Relaxed structures: As2Sb2Se3Te3

One point defect at a time was put into a sheet of As2Sb2Se3Te3: As-on-Se antisite (next to 1 Sb); Sb vacancy (next to 3 Se and 2 Te). The perfect cell has 30 atoms. Its lattice was held, and the atoms relaxed.

A sheet of As2Sb2Se3Te3, relaxed in PBE (VASP):
30
Lattice="2.0968 -11.8082 0 10.9117 8.0278 0 0 0 16.2274" pbc="T T F"
Te 5.025 -9.258 6.058
Te 4.326 -5.322 6.058
Te 3.627 -1.386 6.058
Te 11.508 -2.017 6.446
Te 10.809 1.919 6.446
Te 10.11 5.855 6.446
As 2.954 -7.596 6.473
As 2.255 -3.66 6.473
As 1.556 0.276 6.473
Sb 9.476 -4.408 6.908
Sb 8.777 -0.471 6.908
Sb 8.078 3.465 6.908
Se 7.833 -6.73 7.216
Se 7.134 -2.793 7.216
Se 6.435 1.143 7.216
Te 2.803 -7.623 9.162
Te 2.104 -3.687 9.162
Sb 11.848 -1.956 9.224
Te 1.405 0.25 9.162
Sb 11.149 1.98 9.224
Sb 10.451 5.916 9.224
Se 9.966 -4.321 9.436
Se 9.267 -0.385 9.436
Se 8.568 3.551 9.436
As 7.824 -6.731 9.686
As 7.125 -2.795 9.686
As 6.426 1.141 9.686
Se 5.987 -5.027 10.071
Se 5.288 -1.091 10.071
Se 4.589 2.845 10.071

A neutral As-on-Se antisite (next to 1 Sb) in a sheet of As2Sb2Se3Te3, 30-atom cell, relaxed in PBE (VASP):
30
Lattice="2.0968 -11.8082 0 10.9117 8.0278 0 0 0 16.2274" pbc="T T F"
Te 5.033 -9.257 6
Te 4.382 -5.298 6.182
Te 3.688 -1.389 6.182
Te 10.809 1.916 6.403
Te 10.109 5.858 6.403
As 2.99 -7.578 6.523
As 2.286 -3.654 6.535
Te 11.548 -2.01 6.454
As 1.596 0.272 6.523
Sb 9.494 -4.396 6.896
Sb 8.798 -0.477 6.896
Sb 8.085 3.466 6.898
Se 7.835 -6.723 7.165
Se 7.116 -2.797 7.188
Se 6.439 1.137 7.165
Te 2.843 -7.58 9.183
Te 2 -3.705 9.199
Sb 12.012 -1.927 9.22
Te 1.457 0.224 9.183
Sb 10.925 2.016 9.199
Sb 10.252 5.805 9.199
Se 9.935 -4.317 9.428
Se 9.239 -0.399 9.428
As 8.564 3.551 9.508
As 7.829 -6.768 9.632
As 6.418 1.178 9.632
As 7.122 -2.796 9.663
Se 4.549 2.838 9.968
Se 6.028 -5.032 10.092
Se 5.325 -1.073 10.092

A neutral Sb vacancy (next to 3 Se and 2 Te) in a sheet of As2Sb2Se3Te3, 30-atom cell, relaxed in PBE (VASP):
29
Lattice="2.0968 -11.8082 0 10.9117 8.0278 0 0 0 16.2274" pbc="T T F"
Te 5.037 -9.256 5.876
Te 11.675 -1.987 6.322
As 3.031 -7.571 6.41
Te 4.573 -5.292 6.354
Te 3.87 -1.329 6.354
As 1.637 0.28 6.41
Te 10.595 2.473 6.469
Te 10.1 5.262 6.469
As 2.512 -3.614 6.675
Sb 9.261 -4.595 6.873
Sb 8.511 -0.37 6.873
Se 7.74 -6.765 7.137
Se 7.091 -2.801 7.12
Se 6.336 1.144 7.137
Te 2.85 -7.577 9.039
Te 1.464 0.223 9.039
Sb 12.018 -1.926 9.071
Se 9.91 -4.382 9.341
Te 2.047 -3.697 9.336
Se 9.193 -0.347 9.341
Sb 10.899 2.087 9.316
Sb 10.252 5.729 9.316
As 7.793 -6.751 9.563
As 6.391 1.149 9.563
As 7.138 -2.793 9.676
Se 4.504 2.83 9.867
Se 8.813 3.595 9.989
Se 6.024 -4.971 10.126
Se 5.343 -1.131 10.126
